Relaxed structures: ScAl2N3

One point defect at a time was put into ScAl2N3: N vacancy (next to 3 Al and 2 Sc); Al vacancy (site 3 of 3). The perfect cell has 48 atoms. Its lattice was held, and the atoms relaxed.

ScAl2N3 (P-6m2), relaxed in r2SCAN (our DFT code):
{"group": "P-6m2", "cell": {"a": 3.469, "c": 12.716}, "sites": [["Al", "1a", 0, 0, 0], ["Al", "1d", "1/3", "2/3", 0.5], ["Al", "2h", "1/3", "2/3", 0.1566], ["N", "1b", 0, 0, 0.5], ["N", "1c", "1/3", "2/3", 0], ["N", "2g", 0, 0, 0.1548], ["N", "2h", "1/3", "2/3", 0.3281], ["Sc", "2g", 0, 0, 0.3273]]}

ScAl2N3 (P-6m2), relaxed in LDA (our DFT code):
{"group": "P-6m2", "cell": {"a": 3.439, "c": 12.566}, "sites": [["Al", "1a", 0, 0, 0], ["Al", "1d", "1/3", "2/3", 0.5], ["Al", "2h", "1/3", "2/3", 0.1581], ["N", "1b", 0, 0, 0.5], ["N", "1c", "1/3", "2/3", 0], ["N", "2g", 0, 0, 0.1558], ["N", "2h", "1/3", "2/3", 0.3287], ["Sc", "2g", 0, 0, 0.3277]]}

A neutral N vacancy (next to 3 Al and 2 Sc) in ScAl2N3 (P-6m2), 48-atom cell, spin-polarized, relaxed in r2SCAN (our DFT code):
{"group": "P-6m2", "cell": {"a": 6.938, "c": 12.716}, "sites": [["Al", "1a", 0, 0, 0], ["Al", "1f", "2/3", "1/3", 0.5], ["Al", "2i", "2/3", "1/3", 0.1557], ["Al", "3j", 0.0006, 0.5003, 0], ["Al", "3k", 0.173, 0.346, 0.5], ["Al", "6n", 0.1656, 0.3312, 0.1574], ["N", "1e", "2/3", "1/3", 0], ["N", "2g", 0, 0, 0.157], ["N", "2i", "2/3", "1/3", 0.3306], ["N", "3j", 0.1662, 0.3323, 0], ["N", "3k", 0.0029, 0.5014, 0.5], ["N", "6n", 0.1665, 0.333, 0.3282], ["N", "6n", 0.5003, 0.0007, 0.1549], ["Sc", "2g", 0, 0, 0.3336], ["Sc", "6n", 0.5004, 0.0009, 0.3273]]}

A neutral N vacancy (next to 3 Al and 2 Sc) in ScAl2N3 (P-6m2), 48-atom cell, spin-polarized, relaxed in PBEsol (VASP) (doubtful):
{"group": "P-6m2", "cell": {"a": 6.938, "c": 12.69}, "sites": [["Al", "1a", 0, 0, 0], ["Al", "1f", "2/3", "1/3", 0.5], ["Al", "2i", "2/3", "1/3", 0.1575], ["Al", "3j", 0, 0.5, 0], ["Al", "3k", 0.172, 0.344, 0.5], ["Al", "6n", 0.1659, 0.3319, 0.1582], ["N", "1e", "2/3", "1/3", 0], ["N", "2g", 0, 0, 0.158], ["N", "2i", "2/3", "1/3", 0.3285], ["N", "3j", 0.1659, 0.3318, 0], ["N", "3k", 0.0001, 0.5001, 0.5], ["N", "6n", 0, 0.5, 0.1554], ["N", "6n", 0.1665, 0.333, 0.3292], ["Sc", "2g", 0, 0, 0.3327], ["Sc", "6n", 0.5004, 0.0007, 0.3275]]}

A neutral N vacancy (next to 3 Al and 2 Sc) in ScAl2N3 (P-6m2), 48-atom cell, spin-polarized, relaxed in LDA (our DFT code) (doubtful):
{"group": "P-6m2", "cell": {"a": 6.877, "c": 12.566}, "sites": [["Al", "1a", 0, 0, 0], ["Al", "1f", "2/3", "1/3", 0.5], ["Al", "2i", "2/3", "1/3", 0.1579], ["Al", "3j", 0.0001, 0.5, 0], ["Al", "3k", 0.1719, 0.3438, 0.5], ["Al", "6n", 0.1659, 0.3319, 0.1586], ["N", "1e", "2/3", "1/3", 0], ["N", "2g", 0, 0, 0.1583], ["N", "2i", "2/3", "1/3", 0.3286], ["N", "3j", 0.1659, 0.3317, 0], ["N", "3k", 0.0001, 0.5001, 0.5], ["N", "6n", 0.0001, 0.5, 0.1557], ["N", "6n", 0.1665, 0.333, 0.3295], ["Sc", "2g", 0, 0, 0.3331], ["Sc", "6n", 0.5003, 0.0007, 0.3276]]}

A neutral Al vacancy (site 3 of 3) in ScAl2N3 (P-6m2), 48-atom cell, spin-polarized, relaxed in r2SCAN (our DFT code):
{"group": "P-6m2", "cell": {"a": 6.938, "c": 12.716}, "sites": [["Al", "1a", 0, 0, 0], ["Al", "2i", "2/3", "1/3", 0.1561], ["Al", "3j", 0.0021, 0.5011, 0], ["Al", "3k", 0.1638, 0.3276, 0.5], ["Al", "6n", 0.1683, 0.3367, 0.1571], ["N", "1b", 0, 0, 0.5], ["N", "1e", "2/3", "1/3", 0], ["N", "2g", 0, 0, 0.1543], ["N", "2i", "2/3", "1/3", 0.3082], ["N", "3j", 0.1659, 0.3318, 0], ["N", "3k", 0.0493, 0.5247, 0.5], ["N", "6n", 0.0057, 0.5028, 0.1541], ["N", "6n", 0.1661, 0.3322, 0.3254], ["Sc", "2g", 0, 0, 0.3234], ["Sc", "6n", 0.5027, 0.0054, 0.3296]]}

A neutral Al vacancy (site 3 of 3) in ScAl2N3 (P-6m2), 48-atom cell, spin-polarized, relaxed in PBEsol (VASP):
{"group": "P-6m2", "cell": {"a": 6.938, "c": 12.69}, "sites": [["Al", "1c", "1/3", "2/3", 0], ["Al", "2g", 0, 0, 0.1561], ["Al", "3j", 0.3361, 0.1681, 0], ["Al", "3k", 0.0023, 0.5011, 0.5], ["Al", "6n", 0.5018, 0.0037, 0.1592], ["N", "1a", 0, 0, 0], ["N", "1d", "1/3", "2/3", 0.5], ["N", "2g", 0, 0, 0.3076], ["N", "2h", "1/3", "2/3", 0.1552], ["N", "3j", 0.0016, 0.5008, 0], ["N", "3k", 0.377, 0.1885, 0.5], ["N", "6n", 0.0004, 0.5002, 0.3253], ["N", "6n", 0.3387, 0.1694, 0.1549], ["Sc", "2h", "1/3", "2/3", 0.3249], ["Sc", "6n", 0.3267, 0.1633, 0.3322]]}

A neutral Al vacancy (site 3 of 3) in ScAl2N3 (P-6m2), 48-atom cell, spin-polarized, relaxed in LDA (our DFT code) (doubtful):
{"group": "P-6m2", "cell": {"a": 6.877, "c": 12.566}, "sites": [["Al", "1c", "1/3", "2/3", 0], ["Al", "2g", 0, 0, 0.1562], ["Al", "3j", 0.3361, 0.1681, 0], ["Al", "3k", 0.5001, 0.0001, 0.5], ["Al", "6n", 0.502, 0.004, 0.1601], ["N", "1a", 0, 0, 0], ["N", "1d", "1/3", "2/3", 0.5], ["N", "2g", 0, 0, 0.3071], ["N", "2h", "1/3", "2/3", 0.1557], ["N", "3j", 0.0015, 0.5008, 0], ["N", "3k", 0.374, 0.187, 0.5], ["N", "6n", 0.0001, 0.5, 0.3253], ["N", "6n", 0.3387, 0.1694, 0.1552], ["Sc", "2h", "1/3", "2/3", 0.3259], ["Sc", "6n", 0.326, 0.163, 0.3334]]}
